Computed properties of Ge2BiSbTe5 (Cm)

The starting structure is that of Ge2Sb2Te5 (Cm), with 1/2 of the Sb replaced by Bi in one ordered arrangement.

How was it computed?
The DFT code relaxed the cell in PBEsol, with the DFT code's soft PAW datasets, plane waves to 420 eV, Gaussian smearing of 0.1 eV. A copy was also relaxed with the machine-learned potential MACE-MPA-0.

Computing times, on virtual CPUs of a shared Intel Xeon (Granite Rapids) server
Method | k-points | One run
PBEsol | 7×7×5 | 4.5 min on 2 CPUs
MACE-MPA-0 | n/a | under 1 s on 1 CPU
One run is the wall time to compute the 9-atom cell from scratch, at fixed geometry with those k-points, plus any analysis of its bands, orbitals and charges, which differs between methods.

Where are the atoms?
The crystal is monoclinic (Cm). Its primitive cell in POSCAR format:
Ge2BiSbTe5
1.0
0.0448 -3.0231 -6.7348
0.0448 3.0231 -6.7348
6.7262 0 6.6815
Ge Sb Te Bi
2 1 5 1
Direct
0.4875 0.4875 0.9804
0.0845 0.0845 0.363
0.3186 0.3186 0.2127
0.8109 0.8109 0.226
0.3901 0.3901 0.6043
0.0044 0.0044 0.0064
0.6058 0.6058 0.3979
0.2128 0.2128 0.8097
0.6852 0.6852 0.7996

Ge has 6 Te at 2.74 to 3.27 Å; Bi has 6 Te at 2.99 to 3.24 Å; Sb has 6 Te at 2.92 to 3.19 Å.

What does the calculation predict?
Property | Method and value
Formation energy (eV/atom) | PBEsol gives −0.082, MACE-MPA-0 gives −0.121
Volume per atom (Å³) | PBEsol gives 30.63, MACE-MPA-0 gives 33.01

It has no band gap in PBEsol.

What is known of its stability?
At 0 K, MACE-MPA-0 finds it unstable, with imaginary vibration at the zone centre (down to 80i cm⁻¹).